Relaxed structures: AgAl3

Films of AgAl3 with (11-20) faces were cut to different thicknesses. Each has the bulk's composition, and bare surfaces. The in-plane lattice was held at the bulk's, and all atoms relaxed.

AgAl3 (P-6m2), relaxed in PBEsol:
{"group": "P-6m2", "cell": {"a": 2.858, "c": 9.224}, "sites": [["Ag", "1a", 0, 0, 0], ["Al", "1d", "1/3", "2/3", 0.5], ["Al", "2i", "2/3", "1/3", 0.2447]]}

The (11-20) surface of AgAl3 (P-6m2), 4.3 Å film, relaxed in PBEsol:
12
Lattice="9.224 0 0 0 4.9508 0 0 0 15.8884" pbc="T T F"
Al 4.612 0.466 6.536
Ag 0 2.778 6.516
Al 2.261 4.139 6.507
Al 6.963 4.139 6.507
Ag 0 0.284 7.944
Al 2.234 1.678 7.944
Al 6.99 1.678 7.944
Al 4.612 3.023 7.944
Al 4.612 0.466 9.352
Ag 0 2.778 9.373
Al 2.261 4.139 9.382
Al 6.963 4.139 9.382

The (11-20) surface of AgAl3 (P-6m2), 7.2 Å film, relaxed in PBEsol:
20
Lattice="9.224 0 0 0 4.9508 0 0 0 18.7768" pbc="T T F"
Ag 0 2.672 6.555
Al 4.612 0.596 6.698
Al 2.262 4.1 6.654
Al 6.962 4.1 6.654
Ag 0 0.164 7.847
Al 2.225 1.659 7.911
Al 6.999 1.659 7.911
Al 4.612 3.153 7.995
Al 4.612 0.79 9.388
Ag 0 2.582 9.388
Al 2.2 4.142 9.388
Al 7.024 4.142 9.388
Al 4.612 3.153 10.781
Ag 0 0.164 10.93
Al 2.225 1.659 10.866
Al 6.999 1.659 10.866
Al 4.612 0.596 12.079
Al 2.262 4.1 12.123
Al 6.962 4.1 12.123
Ag 0 2.672 12.222

The (11-20) surface of AgAl3 (P-6m2), 10.1 Å film, relaxed in PBEsol:
28
Lattice="9.224 0 0 0 4.9508 0 0 0 21.6653" pbc="T T F"
Al 4.612 0.589 6.638
Ag 0 2.673 6.582
Al 2.285 4.094 6.64
Al 6.939 4.094 6.64
Ag 0 0.158 7.864
Al 2.246 1.651 7.895
Al 6.978 1.651 7.895
Al 4.612 3.17 7.987
Al 4.612 0.796 9.434
Ag 0 2.55 9.421
Al 2.245 4.139 9.449
Al 6.979 4.139 9.449
Ag 0 0.059 10.833
Al 2.245 1.636 10.833
Al 6.979 1.636 10.833
Al 4.612 3.27 10.833
Al 4.612 0.796 12.231
Ag 0 2.55 12.245
Al 2.245 4.139 12.216
Al 6.979 4.139 12.216
Al 4.612 3.17 13.679
Ag 0 0.158 13.802
Al 2.246 1.651 13.771
Al 6.978 1.651 13.771
Al 4.612 0.589 15.027
Al 2.285 4.094 15.026
Al 6.939 4.094 15.026
Ag 0 2.673 15.083

The (11-20) surface of AgAl3 (P-6m2), 13.0 Å film, relaxed in PBEsol:
36
Lattice="9.224 0 0 0 4.9508 0 0 0 24.5537" pbc="T T F"
Ag 0 2.66 6.565
Al 2.272 4.105 6.617
Al 6.952 4.105 6.617
Al 4.612 0.563 6.65
Ag 0 0.144 7.877
Al 2.237 1.655 7.858
Al 6.987 1.655 7.858
Al 4.612 3.154 8
Al 4.612 0.797 9.435
Ag 0 2.535 9.425
Al 2.239 4.144 9.428
Al 6.986 4.144 9.428
Ag 0 0.034 10.84
Al 2.247 1.659 10.827
Al 6.978 1.659 10.827
Al 4.612 3.28 10.816
Al 4.612 0.823 12.277
Ag 0 2.514 12.277
Al 2.262 4.122 12.277
Al 6.962 4.122 12.277
Ag 0 0.034 13.713
Al 2.247 1.659 13.726
Al 6.978 1.659 13.726
Al 4.612 3.28 13.737
Al 4.612 0.797 15.119
Ag 0 2.535 15.129
Al 2.239 4.144 15.126
Al 6.986 4.144 15.126
Al 4.612 3.154 16.554
Ag 0 0.144 16.676
Al 2.237 1.655 16.696
Al 6.987 1.655 16.696
Al 4.612 0.563 17.903
Al 2.272 4.105 17.936
Al 6.952 4.105 17.936
Ag 0 2.66 17.989
